Crystal record: La2InSi (Fm-3m)

La2InSi was derived from La2InGa (Fm-3m) by replacing Ga by Si.

Method
r2SCAN: meta-GGA DFT (our DFT code), gave the structure
PBEsol: plane-wave DFT (our DFT code), relaxed for itself

Computing times, on virtual CPUs of a shared AMD EPYC server
Method | k-points | One run
r2SCAN (our DFT code) | 8×8×8 | 20 s on 1 CPU
PBEsol (our DFT code) | 8×8×8 | 9.8 s on 1 CPU
rMS-RPBEl (VASP) | 8×8×8 | not given
HSE06 (our DFT code) | 7×7×7 | 30 s on 4 CPUs
N12-SX (VASP) | 6×6×6 | not given
One run is the wall time to compute the 4-atom cell from scratch, at fixed geometry with those k-points, plus any analysis of its bands, orbitals and charges, which differs between methods. N12-SX (VASP) takes its exact exchange from every second k-point along each axis.

A machine-learned potential finds that this structure, once disturbed, distorts and gains at least 88 meV per atom. The plasma energy is the unscreened one, from the bands' slopes on the Fermi surface, which was sampled on a fine grid of its own, and not on the k-mesh. It is not the plasmon's energy, which is shifted by transitions between bands. Among metals that have been measured, Drude fits to optical data mostly come within 10% of such values for simple and noble metals. They are up to about 40% lower for transition metals and their compounds, and lower still for strongly correlated ones. The product ρλ of resistivity and mean free path follows from the Fermi surface alone, which was sampled on a fine grid of its own, and not on the k-mesh. It assumes one mean free path λ for all electrons, and gives neither ρ nor λ by itself. The smaller it is, the less resistivity a thin film's or wire's surfaces add. As a guide to real films it is rough: among metals that have been measured, fits to resistivity against thickness match it for some, and are larger for most, at times tenfold.

Properties
Property | Method and value
Formation energy (eV/atom) | r2SCAN gives −0.502, PBEsol gives −0.454
Volume per atom (Å³) | r2SCAN gives 28.33, PBEsol gives 26.89
Drude plasma energy (mean over directions), in eV | r2SCAN gives 4.09, PBEsol gives 4.16
Resistivity times mean free path, ρλ (mean over directions), in 10⁻¹⁶ Ω m² | r2SCAN gives 17.7, PBEsol gives 14.9

It has no band gap in r2SCAN. It has none in HSE06 or N12-SX either. MS2 in the program GPAW has no result, as it didn't converge within the allowed steps.

Stability
At 0 K, PBEsol finds it unstable against strain.

Structure
The crystal is cubic (Fm-3m). Its primitive cell in POSCAR format:
La2InSi
1.0
0 3.8408 3.8408
3.8408 0 3.8408
3.8408 3.8408 0
Si In La
1 1 2
Direct
0.5 0.5 0.5
0 0 0
0.25 0.25 0.25
0.75 0.75 0.75